Hf2SnS5Te (P1)

This crystal was modelled from Hf3S5Te (R3; itself made from HfS2 by substitution) by replacing 33.3% of the Hf by Sn in an ordered pattern.

How was it computed?
Structure relaxed by r2SCAN+D3(BJ) in our DFT code. Relaxed separately: the hybrid HSE06+D3(BJ) (our DFT code) and rVV10 (our DFT code).

Computing times, on virtual CPUs of a shared AMD EPYC server
Method | k-points | One run
r2SCAN+D3(BJ) (our DFT code) | 5×5×5 | 2.5 min on 1 CPU
rVV10 (our DFT code) | 5×5×5 | 1.8 min on 1 CPU
GLLB-SC (GPAW) | 5×5×5 | not given
TASK (VASP) | 5×5×5 | not given
HISS (our DFT code) | 3×3×3 | 1.8 min on 1 CPU
HSE06+D3(BJ) (our DFT code) | 3×3×3 | 1.8 min on 1 CPU
One run is the wall time to compute the 9-atom cell from scratch, at fixed geometry with those k-points, plus any analysis of its bands, orbitals and charges, which differs between methods. Semilocal runs correct the energies, forces and stresses of HSE06+D3(BJ) (our DFT code) for a coarse k-mesh, and a single run's time leaves them out.

Spin-orbit coupling is left out of the properties listed below, though the crystal holds Te. The formation energy's elemental references include the S8 molecule. HSE06+D3(BJ) (our DFT code): In tests on layered crystals, this functional made a layer's own lattice about 1% too small, and put the layers about 3% too close. The HSE06+D3(BJ) k-mesh is coarse, which can put its gap about 0.05 eV off.

Where are the atoms?
The crystal is triclinic, P1 (No. 1), with a = 6.384 Å, b = 6.467 Å, c = 7.191 Å, α = 64.1°, β = 64.7°, γ = 60.5°. Its sites are S (0.752, 0.725, 0.778), (0.252, 0.596, 0.237), (0.593, 0.922, 0.230), (0.403, 0.422, 0.779), (0.924, 0.248, 0.237); Te (0.085, 0.097, 0.711); Sn (0.347, 0.004, 0.985); Hf (0.647, 0.341, 0.022), (0.996, 0.645, 0.021).

What does the calculation predict?
Method | Band gap (eV) | Formation energy (eV/atom) | Volume per atom (Å³) | Bulk modulus (GPa)
r2SCAN+D3(BJ) | 0.57 | −1.273 | 24.87 | n/a
HSE06+D3(BJ) | 0.86 | −1.269 | 23.36 | n/a
rVV10 | 0.15 | −1.116 | 25.34 | 32

In r2SCAN+D3(BJ) the gap is indirect; the valence edge is mainly S p and Te p. The hybrid HISS in our DFT code disagrees on the band gap, giving 1.28 eV.

What is known of its stability?
At 0 K, r2SCAN+D3(BJ) finds no imaginary vibration at the zone centre. Its r2SCAN+D3(BJ) energy of mixing from Hf3S5Te and Sn3S5Te in the R3 structure is +46 meV/atom.